Relaxed structures: MnCo

A uniaxial stress strained MnCo along [11-20]. Positive strain is tensile. Indices refer to the conventional cell of the ordered crystal (R-3m). On the cubic axes of the simpler crystal in which Co and Mn aren't told apart, [11-20] is of the type <110>. The atoms and the rest of the lattice relaxed, so that the only stress is the imposed one.

MnCo (R-3m), spin-polarized, relaxed in PBE:
{"group": "R-3m", "cell": {"a": 2.452, "c": 12.117}, "sites": [["Co", "3a", 0, 0, 0], ["Mn", "3b", 0, 0, 0.5]]}

MnCo (R-3m), -2% uniaxial strain along [11-20], spin-polarized, relaxed in PBE:
{"group": "C2/m", "cell": {"a": 4.28, "b": 2.403, "c": 4.309, "beta": 109.99}, "sites": [["Co", "2a", 0, 0, 0], ["Mn", "2d", 0, 0.5, 0.5]]}

MnCo (R-3m), -1% uniaxial strain along [11-20], spin-polarized, relaxed in PBE:
{"group": "C2/m", "cell": {"a": 4.264, "b": 2.428, "c": 4.294, "beta": 109.65}, "sites": [["Co", "2a", 0, 0, 0], ["Mn", "2d", 0, 0.5, 0.5]]}

MnCo (R-3m), +1% uniaxial strain along [11-20], spin-polarized, relaxed in PBE:
{"group": "C2/m", "cell": {"a": 4.231, "b": 2.477, "c": 4.266, "beta": 108.99}, "sites": [["Co", "2a", 0, 0, 0], ["Mn", "2d", 0, 0.5, 0.5]]}

MnCo (R-3m), +2% uniaxial strain along [11-20], spin-polarized, relaxed in PBE:
{"group": "C2/m", "cell": {"a": 4.226, "b": 2.501, "c": 8.195, "beta": 100.39}, "sites": [["Co", "2a", 0, 0, 0], ["Co", "2d", 0, 0.5, 0.5], ["Mn", "4i", 0.2498, 0, 0.7497]]}

MnCo (R-3m), +2% uniaxial strain along [11-20], other dimensions held, spin-polarized, relaxed in PBE:
{"group": "C2/m", "cell": {"a": 4.247, "b": 2.501, "c": 8.201, "beta": 99.94}, "sites": [["Co", "2a", 0, 0, 0], ["Co", "2d", 0, 0.5, 0.5], ["Mn", "4i", 0.2496, 0, 0.7496]]}
